Relaxed structures: Y2BiSbO6

In Y2BiSbO6, every Y atom was replaced by Sc or La. Each began in the structure of Y2BiSbO6, and the atoms and the lattice relaxed within its symmetry.

Y2BiSbO6 (R3), relaxed in PBEsol (GPAW):
{"group": "R3", "cell": {"a": 6.061, "c": 15.004}, "sites": [["Bi", "3a", 0, 0, 0.708], ["O", "9b", 0.0414, 0.6011, 0.2773], ["O", "9b", 0.0493, 0.4401, 0.7805], ["Sb", "3a", 0, 0, 0.2006], ["Y", "3a", 0, 0, 0.5001], ["Y", "3a", 0, 0, 0.9958]]}

Sc2BiSbO6 (R3), relaxed in PBEsol (GPAW):
{"group": "R3", "cell": {"a": 5.751, "c": 14.424}, "sites": [["Bi", "3a", 0, 0, 0.715], ["O", "9b", 0.026, 0.5786, 0.2738], ["O", "9b", 0.0331, 0.4477, 0.7772], ["Sb", "3a", 0, 0, 0.2062], ["Sc", "3a", 0, 0, 0.5046], ["Sc", "3a", 0, 0, 0.9989]]}

Sc2BiSbO6 (R3), relaxed in HSE06 (VASP):
{"group": "R3", "cell": {"a": 5.845, "c": 14.958}, "sites": [["Bi", "3a", 0, 0, 0.2931], ["O", "9b", 0.1561, 0.3636, 0.5546], ["O", "9b", 0.157, 0.7977, 0.0567], ["Sb", "3a", 0, 0, 0.8014], ["Sc", "3a", 0, 0, 0.4939], ["Sc", "3a", 0, 0, 0.9998]]}

La2BiSbO6 (R3), held on the lattice of Y2BiSbO6, relaxed in r2SCAN (VASP):
{"group": "R3", "cell": {"a": 6.194, "c": 15.683}, "sites": [["Bi", "3a", 0, 0, 0.705], ["La", "3a", 0, 0, 0.4936], ["La", "3a", 0, 0, 0.9882], ["O", "9b", 0.0139, 0.2652, 0.1177], ["O", "9b", 0.0274, 0.7518, 0.6133], ["Sb", "3a", 0, 0, 0.1979]]}

La2BiSbO6 (R3), held on the lattice of Y2BiSbO6, relaxed in PBEsol (GPAW):
{"group": "R3", "cell": {"a": 6.061, "c": 15.012}, "sites": [["Bi", "3a", 0, 0, 0.7119], ["La", "3a", 0, 0, 0.4892], ["La", "3a", 0, 0, 0.9861], ["O", "9b", 0.0047, 0.7322, 0.611], ["O", "9b", 0.0724, 0.4008, 0.7835], ["Sb", "3a", 0, 0, 0.207]]}

La2BiSbO6 (R3), held on the lattice of Y2BiSbO6, relaxed in HSE06 (VASP):
{"group": "R3", "cell": {"a": 6.207, "c": 16.011}, "sites": [["Bi", "3a", 0, 0, 0.7012], ["La", "3a", 0, 0, 0.4966], ["La", "3a", 0, 0, 0.9911], ["O", "9b", 0.0267, 0.2697, 0.1173], ["O", "9b", 0.0379, 0.7602, 0.6143], ["Sb", "3a", 0, 0, 0.194]]}
